Mg4CuS5 (I4/mmm)

Mg4CuS5 was modelled from Mg4ZnO5 (I4/mmm; itself made from MgO by substitution) by replacing Zn by Cu, then replacing O by S.

How was it computed?
VASP relaxed the cell in PBEsol, with PBE PAW potentials (Mg, S, Cu), a 520 eV cutoff, Gaussian smearing of 0.1 eV. A copy was also relaxed with the machine-learned potential SevenNet-0.

Computing times, on virtual CPUs of a shared server
Method | k-points | One run
PBEsol (VASP) | 9×9×9 | 3.4 min on 2 CPUs
SevenNet-0 | n/a | under 1 s on 1 CPU
One run is the wall time to compute the 10-atom cell from scratch, at fixed geometry with those k-points, plus any analysis of its bands, orbitals and charges, which differs between methods.

A machine-learned potential finds that this structure, once disturbed, distorts and gains at least 6 meV per atom. The density of states is a broadened average over interpolated bands, and can be 20% or more from the value at the Fermi level itself. The formation energy's elemental references include the S8 molecule.

Where are the atoms?
The crystal is tetragonal (I4/mmm). Its primitive cell in POSCAR format:
Mg4CuS5
1.0
0 -3.6171 0
-3.6171 0 0
1.8085 -1.8085 -12.7622
S Mg Cu
5 4 1
Direct
0.6992 0.3008 0.6016
0.3008 0.6992 0.3984
0.9042 0.0958 0.1916
0.5 0.5 0
0.0958 0.9042 0.8084
0.5976 0.4024 0.8047
0.1985 0.8015 0.603
0.8015 0.1985 0.397
0.4024 0.5976 0.1953
0 0 0

What does the calculation predict?
Property | Method and value
Formation energy (eV/atom) | PBEsol gives −1.173, SevenNet-0 gives −1.111
Volume per atom (Å³) | PBEsol gives 16.70, SevenNet-0 gives 17.22
Bulk modulus (GPa) | SevenNet-0 gives 69
Density of states at E_F (states/eV per atom) | PBEsol gives 0.31

It has no band gap in PBEsol, and the states at the Fermi level are mainly Cu d and S p.

What is known of its stability?
At 0 K, SevenNet-0 finds it unstable, with imaginary vibration at the zone centre (down to 48i cm⁻¹).